Computed properties of Y4InGaN2 (P-6m2)

This crystal was derived from Sc4InGaN2 (P-6m2) by replacing Sc by Y.

The geometry is from PBEsol (420 eV cutoff) under symmetry constraints. Values from the hybrid HSE06, the machine-learned potential MACE-MPA-0 and r2SCAN follow a separate relaxation.

Computing times, on virtual CPUs of a shared AMD EPYC server
Method | k-points | One run
PBEsol | 13×13×3 | 44 s on 1 CPU
r2SCAN | 13×13×3 | 41 s on 1 CPU
HSE06 | 11×11×3 | 79 s on 8 CPUs
MACE-MPA-0 | n/a | under 1 s on 1 CPU
One run is the wall time to compute the 8-atom cell from scratch, at fixed geometry with those k-points, plus any analysis of its bands, orbitals and charges, which differs between methods.

HSE06 tends to make a metal's bands too wide and its moments too large, so a GGA is often nearer to measurement. The density of states is a broadened average over interpolated bands, and can be 20% or more from the value at the Fermi level itself.

{"space_group": "P-6m2 (No. 187)", "abc_angstrom": [3.48, 3.48, 15.208], "angles": [90, 90, 120], "sites": [["N", "2h", 0.3333, 0.6667, 0.257], ["Y", "2i", 0.6667, 0.3333, 0.3467], ["Y", "2g", 0, 0, 0.172], ["Ga", "1b", 0, 0, 0.5], ["In", "1e", 0.6667, 0.3333, 0]]}

Property | Method and value
Formation energy (eV/atom) | PBEsol gives −1.133, HSE06 gives −1.138, MACE-MPA-0 gives −1.079, r2SCAN gives −1.202
Volume per atom (Å³) | PBEsol gives 19.94, HSE06 gives 20.45, MACE-MPA-0 gives 20.37, r2SCAN gives 20.51
Bulk modulus (GPa) | PBEsol gives 93, MACE-MPA-0 gives 78, r2SCAN gives 93
Density of states at E_F (states/eV per atom) | PBEsol gives 0.60, HSE06 gives 0.44, r2SCAN gives 0.50
Shear modulus (GPa) | PBEsol gives 54, MACE-MPA-0 gives 46, r2SCAN gives 56
Debye temperature from elasticity (K) | PBEsol gives 369, MACE-MPA-0 gives 341, r2SCAN gives 377

It has no band gap in PBEsol, and the states at the Fermi level are mainly Y d. It has none in HSE06 either.

At 0 K, PBEsol finds no imaginary vibration at the zone centre.